Relaxed structures: NbB

In NbB, every B atom was replaced by C, P or Ga. Each began in the structure of NbB, and the atoms and the lattice relaxed within its symmetry.

NbB (Pnma), relaxed in r2SCAN (our DFT code):
{"group": "Pnma", "cell": {"a": 6.148, "b": 3.176, "c": 4.687}, "sites": [["B", "4c", 0.0318, 0.25, 0.601], ["Nb", "4c", 0.1749, 0.25, 0.123]]}

NbB (Pnma), relaxed in PBEsol (our DFT code):
{"group": "Pnma", "cell": {"a": 6.112, "b": 3.16, "c": 4.656}, "sites": [["B", "4c", 0.0318, 0.25, 0.6017], ["Nb", "4c", 0.175, 0.25, 0.123]]}

NbB (Pnma), relaxed in HSE06 (our DFT code):
{"group": "Pnma", "cell": {"a": 6.116, "b": 3.167, "c": 4.661}, "sites": [["B", "4c", 0.0323, 0.25, 0.6019], ["Nb", "4c", 0.1746, 0.25, 0.1229]]}

NbB (Pnma), relaxed in HISS (our DFT code):
{"group": "Pnma", "cell": {"a": 6.101, "b": 3.159, "c": 4.649}, "sites": [["B", "4c", 0.0323, 0.25, 0.6018], ["Nb", "4c", 0.1746, 0.25, 0.1229]]}

NbB (Pnma), relaxed in rev-vdW-DF2 (CP2K):
{"group": "Pnma", "cell": {"a": 6.144, "b": 3.173, "c": 4.682}, "sites": [["B", "4c", 0.0321, 0.25, 0.6014], ["Nb", "4c", 0.1746, 0.25, 0.1226]]}

NbC (Immm), relaxed in r2SCAN (our DFT code):
{"group": "Immm", "cell": {"a": 3.164, "b": 3.166, "c": 4.493}, "sites": [["C", "2d", 0, 0.5, 0], ["Nb", "2b", 0, 0.5, 0.5]]}

NbC (Immm), relaxed in HSE06 (our DFT code):
{"group": "Immm", "cell": {"a": 3.144, "b": 3.145, "c": 4.463}, "sites": [["C", "2b", 0, 0.5, 0.5], ["Nb", "2d", 0, 0.5, 0]]}

NbC (started in Immm), relaxed in HISS (our DFT code):
{"group": "I4/mmm", "cell": {"a": 3.135, "c": 4.45}, "sites": [["C", "2b", 0, 0, 0.5], ["Nb", "2a", 0, 0, 0]]}

NbC (Immm), relaxed in rev-vdW-DF2 (CP2K):
{"group": "Immm", "cell": {"a": 3.158, "b": 3.16, "c": 4.481}, "sites": [["C", "2b", 0, 0.5, 0.5], ["Nb", "2d", 0, 0.5, 0]]}

NbP (Pnma), relaxed in r2SCAN (our DFT code):
{"group": "Pnma", "cell": {"a": 5.973, "b": 4.337, "c": 4.685}, "sites": [["Nb", "4c", 0.1836, 0.25, 0.1502], ["P", "4c", 0.0397, 0.25, 0.6595]]}

NbP (Pnma), relaxed in PBEsol (our DFT code):
{"group": "Pnma", "cell": {"a": 5.912, "b": 4.28, "c": 4.676}, "sites": [["Nb", "4c", 0.1831, 0.25, 0.1488], ["P", "4c", 0.0415, 0.25, 0.6573]]}

NbP (Pnma), relaxed in HSE06 (our DFT code):
{"group": "Pnma", "cell": {"a": 5.929, "b": 4.323, "c": 4.65}, "sites": [["Nb", "4c", 0.1812, 0.25, 0.1524], ["P", "4c", 0.0342, 0.25, 0.6616]]}

NbP (Pnma), relaxed in HISS (our DFT code):
{"group": "Pnma", "cell": {"a": 5.913, "b": 4.316, "c": 4.632}, "sites": [["Nb", "4c", 0.1807, 0.25, 0.1545], ["P", "4c", 0.0313, 0.25, 0.6632]]}

NbP (Pnma), relaxed in rev-vdW-DF2 (CP2K):
{"group": "Pnma", "cell": {"a": 5.959, "b": 4.343, "c": 4.709}, "sites": [["Nb", "4c", 0.184, 0.25, 0.1525], ["P", "4c", 0.0394, 0.25, 0.6621]]}

NbGa (Pnma), relaxed in PBEsol (our DFT code):
{"group": "Pnma", "cell": {"a": 6.694, "b": 3.723, "c": 5.214}, "sites": [["Ga", "4c", 0.048, 0.25, 0.6423], ["Nb", "4c", 0.1689, 0.25, 0.1227]]}

NbGa (Pnma), relaxed in HSE06 (our DFT code):
{"group": "Pnma", "cell": {"a": 6.707, "b": 3.739, "c": 5.249}, "sites": [["Ga", "4c", 0.0491, 0.25, 0.6409], ["Nb", "4c", 0.1668, 0.25, 0.1214]]}

NbGa (Pnma), relaxed in HISS (our DFT code):
{"group": "Pnma", "cell": {"a": 6.675, "b": 3.723, "c": 5.236}, "sites": [["Ga", "4c", 0.0494, 0.25, 0.639], ["Nb", "4c", 0.1656, 0.25, 0.1201]]}

NbGa (Pnma), relaxed in rev-vdW-DF2 (CP2K):
{"group": "Pnma", "cell": {"a": 6.752, "b": 3.749, "c": 5.265}, "sites": [["Ga", "4c", 0.0503, 0.25, 0.6425], ["Nb", "4c", 0.1674, 0.25, 0.1222]]}

NbC (Immm), held on the lattice of NbB, relaxed in r2SCAN (our DFT code):
{"group": "Immm", "cell": {"a": 3.074, "b": 3.176, "c": 4.687}, "sites": [["C", "2d", 0, 0.5, 0], ["Nb", "2b", 0, 0.5, 0.5]]}

NbC (Immm), held on the lattice of NbB, relaxed in PBEsol (our DFT code):
{"group": "Immm", "cell": {"a": 3.056, "b": 3.16, "c": 4.656}, "sites": [["C", "2d", 0, 0.5, 0], ["Nb", "2b", 0, 0.5, 0.5]]}

NbC (Immm), held on the lattice of NbB, relaxed in HSE06 (our DFT code):
{"group": "Immm", "cell": {"a": 3.058, "b": 3.167, "c": 4.661}, "sites": [["C", "2d", 0, 0.5, 0], ["Nb", "2b", 0, 0.5, 0.5]]}

NbC (Immm), held on the lattice of NbB, relaxed in HISS (our DFT code):
{"group": "Immm", "cell": {"a": 3.051, "b": 3.159, "c": 4.649}, "sites": [["C", "2d", 0, 0.5, 0], ["Nb", "2b", 0, 0.5, 0.5]]}

NbC (Immm), held on the lattice of NbB, relaxed in rev-vdW-DF2 (CP2K):
{"group": "Immm", "cell": {"a": 3.072, "b": 3.173, "c": 4.682}, "sites": [["C", "2d", 0, 0.5, 0], ["Nb", "2b", 0, 0.5, 0.5]]}
